Tetragonal Nd4NiAs from first principles

The starting structure is that of Hf4CuP (P4/mcc), with Hf replaced by Nd, Cu replaced by Ni, and P replaced by As.

VASP relaxed the atoms and the lattice in PBE, with PBE PAW potentials (Ni_pv, As, Nd_3), a 520 eV cutoff, Gaussian smearing of 0.1 eV and 4×4×4 k-points along the computed cell's own vectors. The spins are collinear and spin–orbit coupling is left out, so no moment has an orbital part. An atom's moment is the part within a sphere round it, so the atoms' moments needn't add up to the cell's.

Computing times, on virtual CPUs of a shared Intel Xeon server
Method | k-points | Work | Runs | Total CPU time
PBE (VASP) | 4×4×4 | 1 cell of 12 atoms, relaxed | 6 | 10 h
A total includes any relaxation, mostly from another method's geometry, and further runs for band edges, spin states, other properties or references, whose cells and meshes can differ.

The 4f electrons of Nd are frozen in the core, as in Nd³⁺, so no computed moment includes theirs. By Hund's rules the free ion has 3.27 μB, from spin and orbit together, and a crystal's field can lower that. The PBE formation energy is against the pure elements, each relaxed by the same method, and has no fitted corrections. In a test on known compounds, such values lay typically 0.05 eV per atom from measured enthalpies, and over 0.18 in one case of ten. It doesn't show whether the crystal is stable against other compounds.

The crystal is tetragonal, P4/mcc (No. 124), with a = 7.052 Å, c = 6.628 Å. These and the sites are of the conventional cell, and the computed one has 12 atoms.

Element | Site | Position | Spin moment in PBE, without the 4f electrons of Nd (μB)
Ni | 2a | 0, 0, 1/4 | 0.00
As | 2c | 1/2, 1/2, 1/4 | 0.00
Nd | 8m | 0.1718, 0.3182, 0 | 0.00

Net spin moment of the 12-atom cell, without the 4f electrons of Nd: PBE gives 0.00 μB
Formation energy: PBE gives −0.469 eV/atom
Volume: PBE gives 27.47 Å³ per atom

In PBE the state given has no atom with a moment of 0.1 μB or more, and no gap or one of under 0.1 eV. Its spins started with sizes of 1.5 μB on Ni. The crystal was first relaxed from a start with parallel spins, and two other patterns of signs were then tried at that geometry. Both ended with much the same moments as the first. An order that wasn't tried may lie lower. The relaxation kept the symmetry of the atoms and their starting spins. Any distortions of under 0.02 Å were then averaged out.